Relaxed structures: MgCo2BiO6

Hydrostatic pressure was applied to MgCo2BiO6. The atoms and the lattice relaxed at each pressure.

MgCo2BiO6 (R3), relaxed in PBEsol (GPAW):
{"group": "R3", "cell": {"a": 5.192, "c": 12.879}, "sites": [["Bi", "3a", 0, 0, 0.0164], ["Co", "3a", 0, 0, 0.2852], ["Co", "3a", 0, 0, 0.789], ["Mg", "3a", 0, 0, 0.5026], ["O", "9b", 0.0164, 0.6217, 0.5484], ["O", "9b", 0.0189, 0.4261, 0.0499]]}

MgCo2BiO6 (R3), at 4 GPa, relaxed in r2SCAN (VASP):
{"group": "R3", "cell": {"a": 5.156, "c": 12.849}, "sites": [["Bi", "3a", 0, 0, 0.9833], ["Co", "3a", 0, 0, 0.2099], ["Co", "3a", 0, 0, 0.7138], ["Mg", "3a", 0, 0, 0.4982], ["O", "9b", 0.0583, 0.7104, 0.7854], ["O", "9b", 0.0917, 0.3513, 0.2835]]}

MgCo2BiO6 (R3), at 4 GPa, relaxed in PBEsol (GPAW):
{"group": "R3", "cell": {"a": 5.17, "c": 12.708}, "sites": [["Bi", "3a", 0, 0, 0.0186], ["Co", "3a", 0, 0, 0.2847], ["Co", "3a", 0, 0, 0.7887], ["Mg", "3a", 0, 0, 0.504], ["O", "9b", 0.0165, 0.622, 0.548], ["O", "9b", 0.0189, 0.4267, 0.0494]]}

MgCo2BiO6 (R3), at 8 GPa, relaxed in r2SCAN (VASP):
{"group": "R3", "cell": {"a": 5.134, "c": 12.708}, "sites": [["Bi", "3a", 0, 0, 0.9815], ["Co", "3a", 0, 0, 0.21], ["Co", "3a", 0, 0, 0.7142], ["Mg", "3a", 0, 0, 0.4971], ["O", "9b", 0.0582, 0.7105, 0.7858], ["O", "9b", 0.0924, 0.3512, 0.2839]]}

MgCo2BiO6 (R3), at 8 GPa, relaxed in PBEsol (GPAW):
{"group": "R3", "cell": {"a": 5.15, "c": 12.555}, "sites": [["Bi", "3a", 0, 0, 0.9794], ["Co", "3a", 0, 0, 0.2116], ["Co", "3a", 0, 0, 0.7158], ["Mg", "3a", 0, 0, 0.4948], ["O", "9b", 0.0611, 0.7111, 0.7857], ["O", "9b", 0.094, 0.3524, 0.2844]]}

MgCo2BiO6 (R3), at 12 GPa, relaxed in r2SCAN (VASP):
{"group": "R3", "cell": {"a": 5.115, "c": 12.578}, "sites": [["Bi", "3a", 0, 0, 0.9798], ["Co", "3a", 0, 0, 0.2102], ["Co", "3a", 0, 0, 0.7145], ["Mg", "3a", 0, 0, 0.4961], ["O", "9b", 0.0581, 0.7105, 0.7861], ["O", "9b", 0.0929, 0.3511, 0.2843]]}

MgCo2BiO6 (R3), at 12 GPa, relaxed in PBEsol (GPAW):
{"group": "R3", "cell": {"a": 5.133, "c": 12.41}, "sites": [["Bi", "3a", 0, 0, 0.9776], ["Co", "3a", 0, 0, 0.2119], ["Co", "3a", 0, 0, 0.7162], ["Mg", "3a", 0, 0, 0.4936], ["O", "9b", 0.061, 0.7108, 0.786], ["O", "9b", 0.0943, 0.3524, 0.2849]]}

MgCo2BiO6 (R3), at 16 GPa, relaxed in r2SCAN (VASP):
{"group": "R3", "cell": {"a": 5.098, "c": 12.456}, "sites": [["Bi", "3a", 0, 0, 0.9782], ["Co", "3a", 0, 0, 0.2104], ["Co", "3a", 0, 0, 0.7147], ["Mg", "3a", 0, 0, 0.4952], ["O", "9b", 0.0579, 0.7106, 0.7864], ["O", "9b", 0.0933, 0.3509, 0.2847]]}

MgCo2BiO6 (R3), at 16 GPa, relaxed in PBEsol (GPAW):
{"group": "R3", "cell": {"a": 5.117, "c": 12.276}, "sites": [["Bi", "3a", 0, 0, 0.9759], ["Co", "3a", 0, 0, 0.2122], ["Co", "3a", 0, 0, 0.7167], ["Mg", "3a", 0, 0, 0.4924], ["O", "9b", 0.0609, 0.7104, 0.7863], ["O", "9b", 0.0945, 0.3525, 0.2853]]}
